Relaxed structures: La3Sc2InN6

One point defect at a time was put into La3Sc2InN6: N vacancy (site 1 of 6); N vacancy (site 6 of 6); Cu interstitial. The perfect cell has 36 atoms. Its lattice was held, and the atoms relaxed.

A neutral N vacancy (site 1 of 6) in La3Sc2InN6 (P3m1), 36-atom cell, spin-polarized, relaxed in PBE (VASP):
{"group": "P31m", "cell": {"a": 6.085, "c": 17.089}, "sites": [["In", "3c", 0, 0.3433, 0.8479], ["La", "1a", 0, 0, 0.6824], ["La", "2b", "1/3", "2/3", 0.6815], ["La", "3c", 0, 0.3307, 0.315], ["La", "3c", 0, 0.6661, 0.4974], ["N", "1a", 0, 0, 0.4073], ["N", "2b", "1/3", "2/3", 0.4058], ["N", "2b", "1/3", "2/3", 0.9336], ["N", "3c", 0, 0.3244, 0.0685], ["N", "3c", 0, 0.334, 0.598], ["N", "3c", 0, 0.6589, 0.2158], ["N", "3c", 0, 0.6686, 0.7807], ["Sc", "1a", 0, 0, 0.1414], ["Sc", "2b", "1/3", "2/3", 0.154], ["Sc", "3c", 0, 0.6209, 0.0047]]}

A neutral N vacancy (site 6 of 6) in La3Sc2InN6 (P3m1), 36-atom cell, spin-polarized, relaxed in PBE (VASP):
{"group": "P31m", "cell": {"a": 6.085, "c": 17.089}, "sites": [["In", "1a", 0, 0, 0.8536], ["In", "2b", "1/3", "2/3", 0.8445], ["La", "1a", 0, 0, 0.3114], ["La", "2b", "1/3", "2/3", 0.3195], ["La", "3c", 0, 0.3327, 0.4986], ["La", "3c", 0, 0.6685, 0.6825], ["N", "1a", 0, 0, 0.5968], ["N", "2b", "1/3", "2/3", 0.0716], ["N", "2b", "1/3", "2/3", 0.5983], ["N", "3c", 0, 0.3322, 0.214], ["N", "3c", 0, 0.3339, 0.7806], ["N", "3c", 0, 0.6665, 0.4058], ["N", "3c", 0, 0.6782, 0.937], ["Sc", "3c", 0, 0.3738, 0.9943], ["Sc", "3c", 0, 0.6301, 0.1514]]}

A neutral Cu interstitial in La3Sc2InN6 (P3m1), 36-atom cell, spin-polarized, relaxed in PBE (VASP):
37
Lattice="5.2694 -3.0423 0 5.2694 3.0423 0 0 0 17.0892" pbc="T T T"
N 7.189 -1.837 1.024
N 5.233 1.135 0.953
N 3.666 -1.945 1.131
In 5.715 -1.542 2.54
In 8.713 -0.895 2.484
Cu 3.451 -0.627 2.497
In 6.449 1.529 2.639
N 6.94 -0.191 3.835
N 5.165 2.862 3.825
N 3.398 0.124 4.144
La 8.693 0.972 5.451
La 6.93 -2.081 5.57
La 5.17 0.952 5.572
N 5.114 -1.072 6.972
N 8.69 -1.052 6.967
N 6.991 1.958 6.955
La 3.445 -0.012 8.65
La 6.965 -0.001 8.653
La 10.469 -0.005 8.652
N 8.739 1.001 10.142
N 6.978 -2.022 10.151
N 5.22 1.017 10.153
La 5.213 -0.998 11.757
La 8.722 -0.991 11.757
La 6.966 2.049 11.751
N 5.268 -3.002 13.305
N 3.502 0.048 13.312
N 7.007 0.057 13.306
Sc 3.435 -1.977 14.533
Sc 6.967 -2.004 14.523
Sc 5.207 1.05 14.495
N 8.806 -0.916 15.747
N 1.785 -0.931 15.767
N 5.298 -0.929 15.756
Sc 6.907 0.043 16.935
Sc 10.456 0.007 16.928
Sc 3.486 0.086 16.973
